Tetragonal Ti2Ta2Co5Ni from first principles

Ti2Ta2Co5Ni was built from Ti2Nb2Co5Ni (P4/mmm; itself made from Ti4Co5Ni by substitution) by replacing Nb by Ta.

How was it computed?
We optimised the atoms and lattice with plane-wave PBE in VASP, keeping the symmetry. For comparison we relaxed it with the machine-learned potential SevenNet-0.

Computing times, on virtual CPUs of a shared server
Method | k-points | One run
PBE (VASP) | 10×10×2 | 3.4 min on 6 CPUs
SevenNet-0 | n/a | under 1 s on 1 CPU
One run is the wall time to compute the 10-atom cell from scratch, at fixed geometry with those k-points, plus any analysis of its bands, orbitals and charges, which differs between methods.

A machine-learned potential finds that this structure, once disturbed, distorts and gains at least 10 meV per atom. The density of states is a broadened average over interpolated bands, and can be 20% or more from the value at the Fermi level itself. The spins were started parallel, and another order may lie lower.

What does the calculation predict?
Property | Method and value
Formation energy (eV/atom) | PBE gives −0.218, SevenNet-0 gives −0.264
Spin moment per atom (μB) | PBE gives 0.35
Volume per atom (Å³) | PBE gives 13.24, SevenNet-0 gives 13.17
Density of states at E_F (states/eV per atom) | PBE gives 1.06

It has no band gap in PBE.

What is known of its stability?
At 0 K, SevenNet-0 finds almost no stiffness against one strain.

Where are the atoms?
data_Ti2Ta2Co5Ni
_symmetry_space_group_name_H-M 'P4/mmm'
_symmetry_Int_Tables_number 123
_cell_length_a 3.061
_cell_length_b 3.061
_cell_length_c 14.137
_cell_angle_alpha 90
_cell_angle_beta 90
_cell_angle_gamma 90
loop_
_atom_site_label
_atom_site_fract_x
_atom_site_fract_y
_atom_site_fract_z
Ti1 0.5 0.5 0.3974
Co1 0 0 0.0895
Co2 0 0 0.2925
Co3 0 0 0.5
Ni1 0.5 0.5 0
Ta1 0.5 0.5 0.1827